Orthorhombic Y3Sb2Se from first principles

Y3Sb2Se was modelled from Sc3Sb2Se (Immm) by replacing Sc by Y.

r2SCAN: meta-GGA DFT, gave the structure
PBEsol: plane-wave DFT, relaxed for itself
PET-OMAD-S: machine-learned potential, relaxed for itself

Computing times, on virtual CPUs of a shared AMD EPYC server
Method | k-points | One run
r2SCAN | 9×9×9 | 93 s on 1 CPU
PBEsol | 9×9×9 | 46 s on 1 CPU
HSE12s+SOC | 7×7×7 | 2.7 min on 16 CPUs
PET-OMAD-S | n/a | under 1 s on 1 CPU
One run is the wall time to compute the 6-atom cell from scratch, at fixed geometry with those k-points, plus any analysis of its bands, orbitals and charges, which differs between methods.

The density of states is a broadened average over interpolated bands, and can be 20% or more from the value at the Fermi level itself.

The crystal is orthorhombic (Immm). Its primitive cell in JSON:
{"lattice_angstrom": [[-4.2882, 0.0, 0.0], [0.0, 6.0838, 0.0], [2.1441, -3.0419, -6.4285]], "species": ["Y", "Y", "Y", "Se", "Sb", "Sb"], "fractional": [[0.0, 0.0, 0.0], [0.662, 0.662, 0.3239], [0.338, 0.338, 0.6761], [0.0, 0.5, 0.0], [0.3318, 0.8318, 0.6636], [0.6682, 0.1682, 0.3364]]}

Property | Method and value
Formation energy (eV/atom) | r2SCAN gives −1.639, PBEsol gives −1.437, PET-OMAD-S gives −1.441
Volume per atom (Å³) | r2SCAN gives 27.95, PBEsol gives 26.81, PET-OMAD-S gives 26.74
Bulk modulus (GPa) | r2SCAN gives 69, PBEsol gives 71, PET-OMAD-S gives 69
Density of states at E_F (states/eV per atom) | r2SCAN gives 0.29, PBEsol gives 0.30
Shear modulus (GPa) | r2SCAN gives 43, PBEsol gives 42, PET-OMAD-S gives 33
Debye temperature from elasticity (K) | r2SCAN gives 296, PBEsol gives 290, PET-OMAD-S gives 260

It has no band gap in r2SCAN, and the states at the Fermi level are mainly Y d. It has none in HSE12s+SOC either.

At 0 K, PBEsol finds no imaginary vibration at the zone centre.